Relaxed structures: InN

One point defect at a time was put into InN: N vacancy; In vacancy; In interstitial. The perfect cell has 32 atoms. Its lattice was held, and the atoms relaxed.

A neutral In vacancy in InN (F-43m), 32-atom cell, spin-polarized, relaxed in PBEsol (VASP):
{"group": "I-43m", "cell": {"a": 9.978}, "sites": [["In", "6b", 0, 0, 0.5], ["In", "24g", 0.0033, 0.25, 0.75], ["N", "8c", 0.1386, 0.1386, 0.1386], ["N", "24g", 0.1237, 0.3749, 0.3749]]}

A neutral In interstitial in InN (F-43m), 32-atom cell, relaxed in PBEsol (VASP):
33
Lattice="4.9889 -4.9889 -4.9889 4.9889 4.9889 4.9889 4.9889 -4.9889 4.9889" pbc="T T T"
In 8.713 -8.449 -1.18
In 8.74 -4.029 -1.17
In 1.535 -1.256 -1.17
In 5.955 -1.23 -1.18
N 5.081 -4.893 -0.312
N 7.521 -2.453 -0.155
N 7.392 -7.345 0.034
N 2.64 -2.579 0.039
In 6.194 -3.78 1.14
In 8.726 -6.241 1.242
In 3.746 -1.243 1.242
In 8.729 -1.245 1.233
N 9.994 -2.51 2.348
N 9.989 -7.495 2.398
N 7.47 -4.976 2.395
N 5.001 -2.506 2.398
N 2.482 0.014 2.395
N 7.466 0.017 2.35
N 12.186 -4.703 2.909
N 5.293 2.19 2.947
In 8.76 -3.754 3.569
In 11.237 -1.276 3.569
In 6.222 -1.215 3.572
In 8.698 1.262 3.572
N 7.388 -2.587 4.677
N 9.84 -4.898 5.023
N 5.073 -0.145 5.028
In 8.737 -1.254 5.623
In 6.275 -3.7 6.129
In 11.156 -3.673 6.2
In 6.298 1.185 6.186
In 8.739 -1.255 8.176
N 9.936 -0.038 9.823
